Crystal record: TiNi2Si2 (P4/mbm)

This crystal was built from MoNi2Si2 (P4/mbm) by replacing Mo by Ti.

The geometry is from r2SCAN (our DFT code, 500 eV cutoff) under symmetry constraints. Single-point runs followed with the hybrid HSE06 (our DFT code). Values from PBEsol (our DFT code) and the machine-learned potential PET-OMat-S follow a separate relaxation.

Computing times, on virtual CPUs of a shared Intel Xeon server
Method | k-points | One run
r2SCAN (our DFT code) | 5×5×12 | 89 s on 2 CPUs
PBEsol (our DFT code) | 5×5×12 | 1.7 min on 1 CPU
LAK (VASP) | 5×5×12 | not given
HSE06 (our DFT code) | 5×5×11 | 1.8 min on 8 CPUs
PET-OMat-S | n/a | under 1 s on 1 CPU
One run is the wall time to compute the 10-atom cell from scratch, at fixed geometry with those k-points, plus any analysis of its bands, orbitals and charges, which differs between methods.

HSE06 tends to make a metal's bands too wide and its moments too large, so a GGA is often nearer to measurement. The density of states is a broadened average over interpolated bands, and can be 20% or more from the value at the Fermi level itself. The spins were started parallel, and another order may lie lower.

The crystal is tetragonal (P4/mbm). Its primitive cell in extended XYZ format, in Å:
10
Lattice="6.8476 0 0 0 6.8476 0 0 0 2.5698" pbc="T T T"
Si 2.403 5.826 0
Si 4.445 1.021 0
Si 1.021 2.403 0
Si 5.826 4.445 0
Ni 0.99 4.414 1.285
Ni 5.858 2.434 1.285
Ni 2.434 0.99 1.285
Ni 4.414 5.858 1.285
Ti 0 0 0
Ti 3.424 3.424 0

Property | Method and value
Formation energy (eV/atom) | r2SCAN gives −0.504, PBEsol gives −0.598, PET-OMat-S gives −0.514
Spin moment per atom (μB) | r2SCAN gives 0.00, HSE06 gives 0.06, PBEsol gives 0.02
Volume per atom (Å³) | r2SCAN gives 12.05, PBEsol gives 11.97, PET-OMat-S gives 12.32
Bulk modulus (GPa) | PBEsol gives 187, PET-OMat-S gives 170
Density of states at E_F (states/eV per atom) | r2SCAN gives 0.52, HSE06 gives 0.35, PBEsol gives 0.61
Shear modulus (GPa) | PBEsol gives 73, PET-OMat-S gives 64
Debye temperature from elasticity (K) | PBEsol gives 502, PET-OMat-S gives 472

It has no band gap in r2SCAN, and the states at the Fermi level are mainly Ti d and Ni d. It has none in HSE06 either.

At 0 K, PBEsol finds no imaginary vibration at the zone centre.